Crystal record: TaTi7Si8 (Pmmm)

This crystal was built from HfTi7Si8 (Pmm2; itself made from TiSi by substitution) by replacing Hf by Ta.

How was it computed?
The geometry is from PBEsol (GPAW, 550 eV cutoff) under symmetry constraints. Single-point runs followed with LAK (VASP). Values from the machine-learned potential PET-OMAD-S and LDA (VASP) follow a separate relaxation.

Computing times, on virtual CPUs of a shared server
Method | k-points | One run
PBEsol (GPAW) | 9×5×4 | 3.2 min on 8 CPUs
LDA (VASP) | 9×5×4 | not given
LAK (VASP) | 9×5×4 | not given
PET-OMAD-S | n/a | under 1 s on 1 CPU
One run is the wall time to compute the 16-atom cell from scratch, at fixed geometry with those k-points, plus any analysis of its bands, orbitals and charges, which differs between methods.

The density of states is a broadened average over interpolated bands, and can be 20% or more from the value at the Fermi level itself.

Where are the atoms?
The crystal is orthorhombic (Pmmm). Its primitive cell in POSCAR format:
TaTi7Si8
1.0
0 0 3.5809
7.5779 0 0
0 8.462 0
Si Ti Ta
8 7 1
Direct
0 0.7544 0.2754
0 0.2456 0.2754
0.5 0.2494 0.0222
0.5 0.7506 0.0222
0 0.7501 0.7754
0 0.2499 0.7754
0.5 0.2494 0.5285
0.5 0.7506 0.5285
0 0.5 0.0228
0.5 0 0.2754
0 0 0.024
0 0.5 0.5279
0.5 0.5 0.7754
0.5 0 0.7754
0 0 0.5268
0.5 0.5 0.2754

What does the calculation predict?
Method | Formation energy (eV/atom) | Volume per atom (Å³) | Bulk modulus (GPa) | Density of states within 0.4 eV of E_F (states/eV per atom)
PBEsol | −0.570 | 14.35 | n/a | 0.61
PET-OMAD-S | −0.580 | 14.34 | 136 | n/a
LAK | n/a | n/a | n/a | 0.54
LDA | −0.582 | 14.00 | n/a | 0.59

It has no band gap in PBEsol, and the states at the Fermi level are mainly Ti d. Local-orbital vdW-DF2 in the program SIESTA disagrees on the formation energy, giving −0.218 eV/atom.

What is known of its stability?
At 0 K, PET-OMAD-S finds it unstable, with imaginary vibration at the zone centre (down to 30i cm⁻¹).